Crystal record: InGaNAs (Pm)

The starting structure is that of GaAs (F-43m), with 1/2 of the Ga replaced by In and 1/2 of the As replaced by N in one ordered arrangement.

Method
VASP relaxed the cell in PBE, with PBE PAW potentials (N, Ga_d, As, In_d), a 520 eV cutoff, Gaussian smearing of 0.1 eV. A copy was also relaxed with the machine-learned potential MACE-MPA-0.

Computing times, on virtual CPUs of a shared server
Method | k-points | One run
PBE (VASP) | 5×9×3 | 3.3 min on 12 CPUs
MACE-MPA-0 | n/a | under 1 s on 1 CPU
One run is the wall time to compute the 16-atom cell from scratch, at fixed geometry with those k-points, plus any analysis of its bands, orbitals and charges, which differs between methods.

The density of states is a broadened average over interpolated bands, and can be 20% or more from the value at the Fermi level itself. The k-mesh alone can make changes of about 3% in the density of states, so its trend here is hardly resolved.

Structure
Monoclinic, Pm (No. 6), with a = 6.595 Å, b = 3.761 Å, c = 12.825 Å, β = 100.2°
N 1a (0.038, 0, 0.1700), 1a (0.320, 0, 0.9301), 1b (0.093, 1/2, 0.7273), 1b (0.797, 1/2, 0.9427)
Ga 1a (0.782, 0, 0.2282), 1a (0.513, 0, 0.4908), 1a (0.235, 0, 0.7754), 1b (0.493, 1/2, 0.9703)
As 1a (0.833, 0, 0.4321), 1a (0.541, 0, 0.6842), 1b (0.561, 1/2, 0.1664), 1b (0.301, 1/2, 0.4343)
In 1a (0.985, 0, 0.9944), 1b (0.200, 1/2, 0.2280), 1b (0.024, 1/2, 0.5541), 1b (0.784, 1/2, 0.7716)

Properties
Formation energy (eV/atom): PBE gives 0.003, MACE-MPA-0 gives −0.052
Volume per atom (Å³): PBE gives 19.57, MACE-MPA-0 gives 19.46
Bulk modulus (GPa): MACE-MPA-0 gives 75
Density of states within 0.4 eV of E_F (states/eV per atom): PBE gives 0.12

It has no band gap in PBE.

Stability
At 0 K, MACE-MPA-0 finds no imaginary vibration in a supercell of 64 atoms.